Co2NiPtGe2Si2 (Pmm2)

Co2NiPtGe2Si2 was derived from CoNiGeSi (Pmm2; itself made from NiSi by substitution) by making a 1 + 1 superlattice of Ni and Pt (001) planes ({001} on the underlying tetragonal axes).

How was it computed?
VASP relaxed the cell in PBEsol, with PBE PAW potentials (Si, Co, Ni, Ge_d, Pt), a 500 eV cutoff, Gaussian smearing of 0.1 eV. A copy was also relaxed with SCAN (VASP).

Computing times, on virtual CPUs of a shared server
Method | k-points | One run
PBEsol (VASP) | 12×11×4 | 3.5 min on 8 CPUs
SCAN (VASP) | 12×11×4 | 4.6 min on 16 CPUs
One run is the wall time to compute the 8-atom cell from scratch, at fixed geometry with those k-points, plus any analysis of its bands, orbitals and charges, which differs between methods.

The density of states is a broadened average over interpolated bands, and can be 20% or more from the value at the Fermi level itself. The orbitals' densities at the program's own Fermi level add up to more than the PBEsol density of states. Two such values in three are over 10% too low, and some by half. The spins were started parallel, and another order may lie lower.

Where are the atoms?
The crystal is orthorhombic (Pmm2). Its primitive cell in extended XYZ format, in Å:
8
Lattice="3.3195 0 0 0 3.1147 0 0 0 9.7776" pbc="T T T"
Si 0 0 4.191
Si 0 0 8.923
Co 0 0 1.531
Co 0 0 6.58
Pt 1.66 1.557 3.25
Ni 1.66 1.557 8.133
Ge 1.66 1.557 0.699
Ge 1.66 1.557 5.804

What is known of its stability?
The machine-learned potential PET-OMat-S relaxes the crystal into a higher symmetry, or very nearly so.

What does the calculation predict?
Property | Method and value
Formation energy (eV/atom) | PBEsol gives −0.369
Spin moment per atom (μB) | PBEsol gives 0.06, SCAN gives 0.13
Volume per atom (Å³) | PBEsol gives 12.64, SCAN gives 12.57
Density of states within 0.4 eV of E_F (states/eV per atom) | PBEsol gives 0.48, SCAN gives 0.30

It has no band gap in PBEsol, and the states at the Fermi level are mainly Co d.